Relaxed structures: TiPt2SSe5

In TiPt2SSe5, every Ti atom was replaced by Zr or Hf. Each began in the structure of TiPt2SSe5, and the atoms and the lattice relaxed within its symmetry.

TiPt2SSe5 (P3m1), relaxed in vdW-DF3-opt1 (Quantum ESPRESSO):
{"group": "P3m1", "cell": {"a": 3.654, "c": 15.948}, "sites": [["Pt", "1b", "1/3", "2/3", 0.6658], ["Pt", "1b", "1/3", "2/3", 0.9943], ["S", "1a", 0, 0, 0.5905], ["Se", "1a", 0, 0, 0.2443], ["Se", "1a", 0, 0, 0.9102], ["Se", "1c", "2/3", "1/3", 0.0789], ["Se", "1c", "2/3", "1/3", 0.4298], ["Se", "1c", "2/3", "1/3", 0.7487], ["Ti", "1b", "1/3", "2/3", 0.3375]]}

TiPt2SSe5 (P3m1), relaxed in r2SCAN+rVV10 (our DFT code):
{"group": "P3m1", "cell": {"a": 3.639, "c": 16.8}, "sites": [["Pt", "1b", "1/3", "2/3", 0.6639], ["Pt", "1b", "1/3", "2/3", 0.9959], ["S", "1a", 0, 0, 0.5921], ["Se", "1a", 0, 0, 0.2494], ["Se", "1a", 0, 0, 0.9157], ["Se", "1c", "2/3", "1/3", 0.0762], ["Se", "1c", "2/3", "1/3", 0.4259], ["Se", "1c", "2/3", "1/3", 0.7428], ["Ti", "1b", "1/3", "2/3", 0.338]]}

ZrPt2SSe5 (P3m1), relaxed in rVV10 (our DFT code) (doubtful: two programs disagree under rVV10):
{"group": "P3m1", "cell": {"a": 3.779, "c": 16.591}, "sites": [["Pt", "1b", "1/3", "2/3", 0.6716], ["Pt", "1b", "1/3", "2/3", 0.9885], ["S", "1a", 0, 0, 0.5995], ["Se", "1a", 0, 0, 0.2395], ["Se", "1a", 0, 0, 0.9081], ["Se", "1c", "2/3", "1/3", 0.0695], ["Se", "1c", "2/3", "1/3", 0.435], ["Se", "1c", "2/3", "1/3", 0.7506], ["Zr", "1b", "1/3", "2/3", 0.3377]]}

ZrPt2SSe5 (P3m1), relaxed in r2SCAN+rVV10 (our DFT code):
{"group": "P3m1", "cell": {"a": 3.708, "c": 16.778}, "sites": [["Pt", "1b", "1/3", "2/3", 0.6713], ["Pt", "1b", "1/3", "2/3", 0.9888], ["S", "1a", 0, 0, 0.6012], ["Se", "1a", 0, 0, 0.2418], ["Se", "1a", 0, 0, 0.9111], ["Se", "1c", "2/3", "1/3", 0.0672], ["Se", "1c", "2/3", "1/3", 0.4332], ["Se", "1c", "2/3", "1/3", 0.7477], ["Zr", "1b", "1/3", "2/3", 0.3378]]}

HfPt2SSe5 (P3m1), relaxed in vdW-DF3-opt1 (Quantum ESPRESSO):
{"group": "P3m1", "cell": {"a": 3.706, "c": 16.229}, "sites": [["Hf", "1b", "1/3", "2/3", 0.338], ["Pt", "1b", "1/3", "2/3", 0.6734], ["Pt", "1b", "1/3", "2/3", 0.9863], ["S", "1a", 0, 0, 0.6009], ["Se", "1a", 0, 0, 0.2399], ["Se", "1a", 0, 0, 0.9056], ["Se", "1c", "2/3", "1/3", 0.0679], ["Se", "1c", "2/3", "1/3", 0.4352], ["Se", "1c", "2/3", "1/3", 0.7528]]}

HfPt2SSe5 (P3m1), held on the lattice of TiPt2SSe5, relaxed in r2SCAN+D3(BJ) (our DFT code):
{"group": "P3m1", "cell": {"a": 3.637, "c": 16.688}, "sites": [["Hf", "1b", "1/3", "2/3", 0.338], ["Pt", "1b", "1/3", "2/3", 0.6698], ["Pt", "1b", "1/3", "2/3", 0.9899], ["S", "1a", 0, 0, 0.5978], ["Se", "1a", 0, 0, 0.2418], ["Se", "1a", 0, 0, 0.9099], ["Se", "1c", "2/3", "1/3", 0.0705], ["Se", "1c", "2/3", "1/3", 0.4337], ["Se", "1c", "2/3", "1/3", 0.7486]]}

HfPt2SSe5 (P3m1), held on the lattice of TiPt2SSe5, relaxed in rVV10 (our DFT code):
{"group": "P3m1", "cell": {"a": 3.716, "c": 16.479}, "sites": [["Hf", "1b", "1/3", "2/3", 0.338], ["Pt", "1b", "1/3", "2/3", 0.6704], ["Pt", "1b", "1/3", "2/3", 0.9892], ["S", "1a", 0, 0, 0.5965], ["Se", "1a", 0, 0, 0.2394], ["Se", "1a", 0, 0, 0.9067], ["Se", "1c", "2/3", "1/3", 0.0724], ["Se", "1c", "2/3", "1/3", 0.4357], ["Se", "1c", "2/3", "1/3", 0.7516]]}

HfPt2SSe5 (P3m1), held on the lattice of TiPt2SSe5, relaxed in r2SCAN+rVV10 (our DFT code):
{"group": "P3m1", "cell": {"a": 3.639, "c": 16.79}, "sites": [["Hf", "1b", "1/3", "2/3", 0.3381], ["Pt", "1b", "1/3", "2/3", 0.6694], ["Pt", "1b", "1/3", "2/3", 0.9903], ["S", "1a", 0, 0, 0.5977], ["Se", "1a", 0, 0, 0.2423], ["Se", "1a", 0, 0, 0.9106], ["Se", "1c", "2/3", "1/3", 0.0705], ["Se", "1c", "2/3", "1/3", 0.4333], ["Se", "1c", "2/3", "1/3", 0.7479]]}
